Relaxed structures: CoNiAl2

In CoNiAl2, one Co atom in 8 was replaced by Ga or Ru. All runs used one cell of 32 atoms, in which the atoms and the lattice relaxed.

Ga substituting for Co in CoNiAl2 (P4/mmm), 1 in 8, spin-polarized, relaxed in PBEsol (VASP):
{"group": "I4/mmm", "cell": {"a": 8.112, "c": 11.415}, "sites": [["Al", "16n", 0, 0.2485, 0.3779], ["Al", "16n", 0, 0.259, 0.1276], ["Co", "2b", 0, 0, 0.5], ["Co", "4c", 0, 0.5, 0], ["Co", "8h", 0.2491, 0.2491, 0], ["Ga", "2a", 0, 0, 0], ["Ni", "4d", 0, 0.5, 0.25], ["Ni", "4e", 0, 0, 0.2504], ["Ni", "8f", 0.25, 0.25, 0.25]]}

Ru substituting for Co in CoNiAl2 (P4/mmm), 1 in 8, relaxed in PBEsol (VASP):
{"group": "I4/mmm", "cell": {"a": 8.061, "c": 11.459}, "sites": [["Al", "16n", 0, 0.2497, 0.3769], ["Al", "16n", 0, 0.2541, 0.1245], ["Co", "2b", 0, 0, 0.5], ["Co", "4c", 0, 0.5, 0], ["Co", "8h", 0.248, 0.248, 0.5], ["Ni", "4d", 0, 0.5, 0.25], ["Ni", "4e", 0, 0, 0.2499], ["Ni", "8f", 0.25, 0.25, 0.25], ["Ru", "2a", 0, 0, 0]]}
